Relaxed structures: Co3Si

Films of Co3Si were cut with (111) or (311) faces. Each has the bulk's composition, and bare surfaces. The in-plane lattice was held at the bulk's, and all atoms relaxed.

The (111) surface of Co3Si (Pm-3m), 11.9 Å film, spin-polarized, relaxed in r2SCAN:
24
Lattice="4.9739 0 0 -2.487 4.3075 0 0 0 22.921" pbc="T T F"
Co 0 1.429 6.435
Co -1.249 3.593 6.435
Co 1.249 3.593 6.435
Si 2.487 1.436 6.47
Co 1.249 0.721 8.434
Co 3.725 0.721 8.434
Co 2.487 2.866 8.434
Si 0 2.872 8.5
Si 0 0 10.373
Co 2.487 0.005 10.469
Co 1.248 2.151 10.469
Co 3.726 2.151 10.469
Co 0 1.43 12.452
Si 2.487 1.436 12.548
Co -1.248 3.592 12.452
Co 1.248 3.592 12.452
Si 0 2.872 14.421
Co 1.238 0.715 14.487
Co 3.736 0.715 14.487
Co 2.487 2.878 14.487
Si 0 0 16.451
Co 2.487 0.006 16.486
Co 1.249 2.151 16.486
Co 3.725 2.151 16.486

The (111) surface of Co3Si (Pm-3m), 11.9 Å film, spin-polarized, relaxed in PBEsol:
24
Lattice="4.8603 0 0 -2.4301 4.2091 0 0 0 22.921" pbc="T T F"
Co 0 1.406 6.512
Si 2.43 1.403 6.523
Co -1.212 3.506 6.512
Co 1.212 3.506 6.512
Co 1.212 0.7 8.466
Co 3.648 0.7 8.466
Co 2.43 2.809 8.466
Si 0 2.806 8.559
Si 0 0 10.461
Co 2.43 0.009 10.473
Co 1.223 2.1 10.473
Co 3.638 2.1 10.473
Co 0 1.394 12.448
Co -1.223 3.512 12.448
Co 1.223 3.512 12.448
Si 2.43 1.403 12.46
Si 0 2.806 14.362
Co 1.218 0.703 14.455
Co 3.642 0.703 14.455
Co 2.43 2.803 14.455
Si 0 0 16.398
Co -1.212 2.106 16.409
Co 1.212 2.106 16.409
Co 0 4.206 16.409

The (311) surface of Co3Si (Pm-3m), 10.4 Å film, spin-polarized, relaxed in r2SCAN:
40
Lattice="4.9739 0 0 -2.487 8.2483 0 0 0 22.3259" pbc="T T F"
Co 2.487 6.252 6.747
Si 0 6.503 6.727
Co 1.219 2.311 6.894
Co 3.755 2.311 6.894
Co 0 4.336 7.413
Co -1.289 8.238 7.449
Co 1.289 8.238 7.449
Si 2.487 4.146 7.649
Co 2.487 1.573 8.788
Si 0 1.726 8.786
Co -1.237 5.95 8.819
Co 1.237 5.95 8.819
Co 1.232 3.503 9.476
Co 3.742 3.503 9.476
Co 2.487 7.868 9.549
Si 0 7.731 9.662
Si 2.487 5.21 10.686
Co 0 5.122 10.752
Co 1.232 1.246 10.867
Co 3.742 1.246 10.867
Co -1.255 7.002 11.459
Co 1.255 7.002 11.459
Si 0 3.038 11.64
Co 2.487 3.126 11.574
Si 2.487 0.517 12.664
Co 0 0.38 12.777
Co -1.255 4.746 12.85
Co 1.255 4.746 12.85
Co 1.25 2.298 13.507
Co 3.724 2.298 13.507
Si 2.487 6.522 13.54
Co 0 6.675 13.538
Si 0 4.102 14.677
Co 1.198 0.01 14.877
Co 3.776 0.01 14.877
Co 2.487 3.912 14.913
Co -1.268 5.937 15.432
Co 1.268 5.937 15.432
Si 2.487 1.745 15.599
Co 0 1.997 15.579

The (311) surface of Co3Si (Pm-3m), 10.4 Å film, spin-polarized, relaxed in PBEsol:
40
Lattice="4.8603 0 0 -2.4301 8.0598 0 0 0 22.3259" pbc="T T F"
Co 1.23 1.833 6.643
Co 3.63 1.833 6.643
Co 2.43 5.722 6.592
Si 0 5.943 6.64
Co 0 3.75 7.362
Co -1.247 7.701 7.424
Co 1.247 7.701 7.424
Si 2.43 3.64 7.619
Co 2.43 1.379 8.621
Si 0 1.481 8.649
Co -1.21 5.52 8.623
Co 1.21 5.52 8.623
Co 2.43 7.378 9.542
Co 1.204 3.283 9.567
Co 3.656 3.283 9.567
Si 0 7.321 9.634
Co 1.208 1.107 10.689
Co 3.652 1.107 10.689
Co 0 5.08 10.679
Si 2.43 5.125 10.651
Co 2.43 2.98 11.647
Co -1.222 6.953 11.637
Co 1.222 6.953 11.637
Si 0 2.935 11.675
Si 2.43 0.739 12.692
Co 0 0.682 12.784
Co -1.226 4.776 12.759
Co 1.226 4.776 12.759
Co 1.22 2.54 13.703
Co 3.641 2.54 13.703
Si 2.43 6.579 13.677
Co 0 6.681 13.705
Si 0 4.42 14.707
Co 1.183 0.359 14.902
Co 3.677 0.359 14.902
Co 2.43 4.309 14.964
Si 2.43 2.117 15.686
Co 0 2.338 15.734
Co -1.2 6.227 15.683
Co 1.2 6.227 15.683
